Computed properties of Ge2Sn3Si3 (R3m)

Ge2Sn3Si3 was built from GeSi3 (R3m; itself made from Si by substitution) by replacing 50% of the Si by Sn in an ordered pattern. Its cell repeats the parent's along one axis only, so it is a superlattice, whose gap and energy can be far from those of a well-mixed alloy.

Structure relaxed by PBEsol in our DFT code. Relaxed separately: the machine-learned potential PET-OMAD-S.

Computing times, on virtual CPUs of a shared Intel Xeon (Granite Rapids) server
Method | k-points | One run
PBEsol (our DFT code) | 7×7×7 | 1.9 min on 1 CPU
SCAN (VASP) | 7×7×7 | not given
PET-OMAD-S | n/a | under 1 s on 1 CPU
One run is the wall time to compute the 8-atom cell from scratch, at fixed geometry with those k-points, plus any analysis of its bands, orbitals and charges, which differs between methods.

The density of states is a broadened average over interpolated bands, and can be 20% or more from the value at the Fermi level itself.

data_Ge2Sn3Si3
_symmetry_space_group_name_H-M 'R3m'
_symmetry_Int_Tables_number 160
_cell_length_a 4.185
_cell_length_b 4.185
_cell_length_c 41.027
_cell_angle_alpha 90
_cell_angle_beta 90
_cell_angle_gamma 120
loop_
_atom_site_label
_atom_site_fract_x
_atom_site_fract_y
_atom_site_fract_z
Sn1 0 0 0.6876
Si1 0 0 0.1874
Si2 0 0 0.6241
Sn2 0 0 0.1243
Sn3 0 0 0.8758
Si3 0 0 0.3761
Ge1 0 0 0.9405
Ge2 0 0 0.4343

Property | PBEsol | PET-OMAD-S
Formation energy (eV/atom) | 0.119 | 0.114
Volume per atom (Å³) | 25.93 | 25.85
Bulk modulus (GPa) | 62 | 59
Density of states within 0.4 eV of E_F (states/eV per atom) | 0.08 | n/a
Shear modulus (GPa) | 37 | 30

It has no band gap in PBEsol.

At 0 K, PBEsol finds no imaginary vibration at the zone centre. In PBEsol it is unstable against its elements.